Ni8B3C (P422)

Ni8B3C was built from Ni2B (I4/mcm) by replacing 25% of the B by C in an ordered pattern.

We optimised the atoms and lattice with plane-wave r2SCAN in our DFT code, keeping the symmetry. For comparison we relaxed it with the hybrid HSE06 (our DFT code) and PBEsol (our DFT code).

Computing times, on virtual CPUs of a shared AMD EPYC server
Method | k-points | One run
r2SCAN (our DFT code) | 8×7×7 | 82 s on 1 CPU
r2SCAN (VASP) | 8×7×7 | not given
PBEsol (our DFT code) | 8×7×7 | 53 s on 1 CPU
SCAN (VASP) | 8×7×7 | not given
HSE06 (our DFT code) | 8×7×7 | 64 s on 8 CPUs
RPA@r2SCAN (VASP) | n/a | not given
One run is the wall time to compute the 12-atom cell from scratch, at fixed geometry with those k-points, plus any analysis of its bands, orbitals and charges, which differs between methods. The RPA's time for a cell covers about twenty starts of its program, on the primitive cell and several k-meshes, which count as one run.

The properties listed below are for a state with no moment on Ni. The formation energy's elemental references include diamond-cubic C. HSE06 tends to make a metal's bands too wide and its moments too large, so a GGA is often nearer to measurement. The density of states is a broadened average over interpolated bands, and can be 20% or more from the value at the Fermi level itself.

The crystal is tetragonal (P422). Its primitive cell in extended XYZ format, in Å:
12
Lattice="0 0 4.2698 -4.8875 0 0 0 -4.8875 0" pbc="T T T"
C 0 0 1.067
B -2.444 -2.444 3.202
B 0 0 3.202
B -2.444 -2.444 1.067
Ni -4.059 -1.596 0.006
Ni -1.596 -4.059 2.129
Ni -3.292 -0.829 2.129
Ni -0.829 -3.292 0.006
Ni -3.292 -4.059 0.006
Ni -0.829 -1.596 2.129
Ni -4.059 -3.292 2.129
Ni -1.596 -0.829 0.006

At 0 K, PBEsol finds it unstable, with imaginary vibration at the zone centre (down to 30i cm⁻¹). The RPA's numerical error is about 5 meV per atom in a crystal with a clear gap and 15 in one without, or at times three times that, so it doesn't resolve smaller differences. Its formation energies count from magnetic elements whose own energies can be 0.1 to 0.2 eV per atom off. In RPA@r2SCAN (VASP), at the r2SCAN geometry, this crystal's formation energy from the elements is −0.039 eV/atom.

Property | r2SCAN | HSE06 | PBEsol
Formation energy (eV/atom) | −0.095 | −0.021 | −0.164
Volume per atom (Å³) | 8.50 | 8.46 | 8.45
Bulk modulus (GPa) | n/a | n/a | 281
Density of states within 0.4 eV of E_F (states/eV per atom) | 0.60 | 0.36 | 0.63
Shear modulus (GPa) | n/a | n/a | 94
Debye temperature from elasticity (K) | n/a | n/a | 548

It has no band gap in r2SCAN, and the states at the Fermi level are mainly Ni d. It has none in HSE06 either.